Relaxed structures: TaC

In TaC, one C atom in 16 was replaced by N or P. All runs used one cell of 32 atoms, in which the atoms and the lattice relaxed.

N substituting for C in TaC (Fm-3m), 1 in 16, relaxed in PBEsol (Quantum ESPRESSO):
{"group": "Im-3m", "cell": {"a": 8.872}, "sites": [["C", "6b", 0, 0, 0.5], ["C", "24h", 0, 0.2494, 0.2494], ["N", "2a", 0, 0, 0], ["Ta", "8c", 0.25, 0.25, 0.25], ["Ta", "12d", 0, 0.25, 0.5], ["Ta", "12e", 0, 0, 0.2565]]}

N substituting for C in TaC (Fm-3m), 1 in 16, relaxed in SCAN (VASP):
{"group": "Im-3m", "cell": {"a": 8.887}, "sites": [["C", "6b", 0, 0, 0.5], ["C", "24h", 0, 0.2491, 0.2491], ["N", "2a", 0, 0, 0], ["Ta", "8c", 0.25, 0.25, 0.25], ["Ta", "12d", 0, 0.25, 0.5], ["Ta", "12e", 0, 0, 0.2587]]}

P substituting for C in TaC (Fm-3m), 1 in 16, relaxed in PBEsol (Quantum ESPRESSO):
{"group": "Im-3m", "cell": {"a": 8.963}, "sites": [["C", "6b", 0, 0, 0.5], ["C", "24h", 0, 0.2501, 0.2501], ["P", "2a", 0, 0, 0], ["Ta", "8c", 0.25, 0.25, 0.25], ["Ta", "12d", 0, 0.25, 0.5], ["Ta", "12e", 0, 0, 0.2684]]}

P substituting for C in TaC (Fm-3m), 1 in 16, relaxed in SCAN (VASP):
{"group": "Im-3m", "cell": {"a": 8.977}, "sites": [["C", "6b", 0, 0, 0.5], ["C", "24h", 0, 0.2502, 0.2502], ["P", "2a", 0, 0, 0], ["Ta", "8c", 0.25, 0.25, 0.25], ["Ta", "12d", 0, 0.25, 0.5], ["Ta", "12e", 0, 0, 0.2697]]}
